Relaxed structures: NdRh3C

Biaxial strain was applied to NdRh3C in the (001) plane. Positive strain is tensile. Indices refer to the conventional cell of the ordered crystal (Pm-3m). The atoms and the rest of the lattice relaxed, so that the only stress is the imposed one.

NdRh3C (Pm-3m), relaxed in PBEsol (VASP):
{"group": "Pm-3m", "cell": {"a": 4.171}, "sites": [["C", "1b", 0.5, 0.5, 0.5], ["Nd", "1a", 0, 0, 0], ["Rh", "3c", 0, 0.5, 0.5]]}

NdRh3C (Pm-3m), -1.5% biaxial strain in the (001) plane, relaxed in PBEsol (VASP):
{"group": "P4/mmm", "cell": {"a": 4.108, "c": 4.236}, "sites": [["C", "1d", 0.5, 0.5, 0.5], ["Nd", "1a", 0, 0, 0], ["Rh", "1c", 0.5, 0.5, 0], ["Rh", "2e", 0, 0.5, 0.5]]}

NdRh3C (Pm-3m), -0.75% biaxial strain in the (001) plane, relaxed in PBEsol (VASP):
{"group": "P4/mmm", "cell": {"a": 4.14, "c": 4.204}, "sites": [["C", "1d", 0.5, 0.5, 0.5], ["Nd", "1a", 0, 0, 0], ["Rh", "1c", 0.5, 0.5, 0], ["Rh", "2e", 0, 0.5, 0.5]]}

NdRh3C (Pm-3m), +0.75% biaxial strain in the (001) plane, relaxed in PBEsol (VASP):
{"group": "P4/mmm", "cell": {"a": 4.202, "c": 4.14}, "sites": [["C", "1d", 0.5, 0.5, 0.5], ["Nd", "1a", 0, 0, 0], ["Rh", "1c", 0.5, 0.5, 0], ["Rh", "2e", 0, 0.5, 0.5]]}

NdRh3C (Pm-3m), +1.5% biaxial strain in the (001) plane, relaxed in PBEsol (VASP):
{"group": "P4/mmm", "cell": {"a": 4.233, "c": 4.112}, "sites": [["C", "1d", 0.5, 0.5, 0.5], ["Nd", "1a", 0, 0, 0], ["Rh", "1c", 0.5, 0.5, 0], ["Rh", "2e", 0, 0.5, 0.5]]}

NdRh3C (Pm-3m), +1.5% biaxial strain in the (001) plane, other dimensions held, relaxed in PBEsol (VASP):
{"group": "P4/mmm", "cell": {"a": 4.233, "c": 4.171}, "sites": [["C", "1d", 0.5, 0.5, 0.5], ["Nd", "1a", 0, 0, 0], ["Rh", "1c", 0.5, 0.5, 0], ["Rh", "2e", 0, 0.5, 0.5]]}
